Relaxed structures: Cu2MnSnS4

In Cu2MnSnS4, a fraction x of the Mn atoms was replaced by Cd. Every composition used one cell of 16 atoms with 2 of these sites, and the atoms and the lattice relaxed.

Cu2MnSnS4 (Fmm2), spin-polarized, relaxed in PBE (our DFT code):
{"group": "Fmm2", "cell": {"a": 7.792, "b": 7.793, "c": 10.891}, "sites": [["Cu", "8b", 0.25, 0.25, 0.25], ["Mn", "4a", 0, 0, 0], ["S", "8c", 0, 0.2434, 0.1346], ["S", "8d", 0.2434, 0, 0.8653], ["Sn", "4a", 0, 0, 0.5]]}

Cu2MnSnS4 (Fmm2), spin-polarized, relaxed in r2SCAN+rVV10 (our DFT code):
{"group": "Fmm2", "cell": {"a": 7.725, "b": 7.725, "c": 10.753}, "sites": [["Cu", "8b", 0.25, 0.25, 0.25], ["Mn", "4a", 0, 0, 0], ["S", "8c", 0, 0.2476, 0.1352], ["S", "8d", 0.2477, 0, 0.8648], ["Sn", "4a", 0, 0, 0.5]]}

Cu2MnSnS4 (Fmm2), spin-polarized, relaxed in LDA (SIESTA):
{"group": "Fmm2", "cell": {"a": 7.621, "b": 7.622, "c": 10.546}, "sites": [["Cu", "8b", 0.25, 0.25, 0.25], ["Mn", "4a", 0, 0, 0], ["S", "8c", 0, 0.2337, 0.1355], ["S", "8d", 0.2336, 0, 0.8645], ["Sn", "4a", 0, 0, 0.5]]}

Cu4MnCdSn2S8 (Amm2), spin-polarized, relaxed in r2SCAN+rVV10 (our DFT code):
{"group": "Amm2", "cell": {"a": 7.794, "b": 7.792, "c": 10.794}, "sites": [["Cd", "2a", 0, 0, 0.0001], ["Cu", "8f", 0.2539, 0.247, 0.75], ["Mn", "2b", 0.5, 0, 0.5004], ["S", "4c", 0.2517, 0, 0.6345], ["S", "4c", 0.2577, 0, 0.1408], ["S", "4d", 0, 0.2434, 0.3579], ["S", "4e", 0.5, 0.2491, 0.3668], ["Sn", "2a", 0, 0, 0.4989], ["Sn", "2b", 0.5, 0, 0.0008]]}

Cu4MnCdSn2S8 (Amm2), spin-polarized, relaxed in LDA (SIESTA):
{"group": "Amm2", "cell": {"a": 7.696, "b": 7.695, "c": 10.685}, "sites": [["Cd", "2a", 0, 0, 0.9982], ["Cu", "8f", 0.256, 0.2469, 0.75], ["Mn", "2b", 0.5, 0, 0.5018], ["S", "4c", 0.2541, 0, 0.1415], ["S", "4c", 0.264, 0, 0.6361], ["S", "4d", 0, 0.2464, 0.3545], ["S", "4e", 0.5, 0.2377, 0.3678], ["Sn", "2a", 0, 0, 0.5016], ["Sn", "2b", 0.5, 0, 0.9986]]}

Cu2CdSnS4 (I-42m), relaxed in PBE (our DFT code):
{"group": "I-42m", "cell": {"a": 5.629, "c": 11.015}, "sites": [["Cd", "2a", 0, 0, 0], ["Cu", "4d", 0, 0.5, 0.25], ["S", "8i", 0.2426, 0.2426, 0.3596], ["Sn", "2b", 0, 0, 0.5]]}
